Computed properties of Rb2GaScO4 (P2/m)

This crystal was modelled from K2TlInO4 (P2/m) by replacing Tl by Ga, then replacing In by Sc, then replacing K by Rb.

The geometry is from r2SCAN (our DFT code, 500 eV cutoff) under symmetry constraints. Values from the hybrid HSE06 (our DFT code), PBEsol (our DFT code) and the machine-learned potential MACE-MPA-0 follow a separate relaxation.

Computing times, on virtual CPUs of a shared AMD EPYC server
Method | k-points | One run
r2SCAN (our DFT code) | 5×8×4 | 46 s on 1 CPU
PBEsol (our DFT code) | 5×8×4 | 21 s on 1 CPU
r2SCAN+D3(BJ) (our DFT code) | 5×8×4 | 15 s on 1 CPU
DD-PBE0 (VASP) | 3×5×3 | not given
HSE06 (our DFT code) | 3×5×3 | 32 s on 1 CPU
MACE-MPA-0 | n/a | under 1 s on 1 CPU
One run is the wall time to compute the 8-atom cell from scratch, at fixed geometry with those k-points, plus any analysis of its bands, orbitals and charges, which differs between methods. One run of DD-PBE0 (VASP) leaves out the run for its permittivity. Semilocal runs correct the energies, forces and stresses of HSE06 (our DFT code) for a coarse k-mesh, and a single run's time leaves them out.

The HSE06 k-mesh is coarse, which can put its gap about 0.05 eV off.

Property | r2SCAN | HSE06 | PBEsol | MACE-MPA-0
Band gap (eV) | 3.67 | 4.68 | 2.96 | n/a
Formation energy (eV/atom) | −2.323 | −2.152 | −2.174 | −2.206
Volume per atom (Å³) | 13.89 | 13.87 | 13.71 | 14.49
Mean static permittivity | 16.9 | n/a | 18.3 | n/a
Bulk modulus (GPa) | n/a | 110 | 108 | 94
Harmonic-mean electron mass (m_e) | 0.369 | 0.349 | 0.336 | n/a
Harmonic-mean hole mass (m_e) | 1.28 | n/a | n/a | n/a

In r2SCAN the gap is indirect; the valence edge is mainly O p; the conduction edge is mainly Rb s, O s and Ga s.

At 0 K, r2SCAN finds no imaginary vibration at the zone centre.

data_Rb2GaScO4
_symmetry_space_group_name_H-M 'P2/m'
_symmetry_Int_Tables_number 10
_cell_length_a 5.504
_cell_length_b 3.175
_cell_length_c 6.624
_cell_angle_alpha 90
_cell_angle_beta 106.32
_cell_angle_gamma 90
loop_
_atom_site_label
_atom_site_fract_x
_atom_site_fract_y
_atom_site_fract_z
O1 0.2112 0 0.6643
O2 0.2701 0.5 0.3335
Rb1 0 0 0
Rb2 0.5 0.5 0
Sc1 0.5 0 0.5
Ga1 0 0.5 0.5

Sc has 6 O at 2.13 to 2.16 Å; Ga has 6 O at 2.08 to 2.09 Å.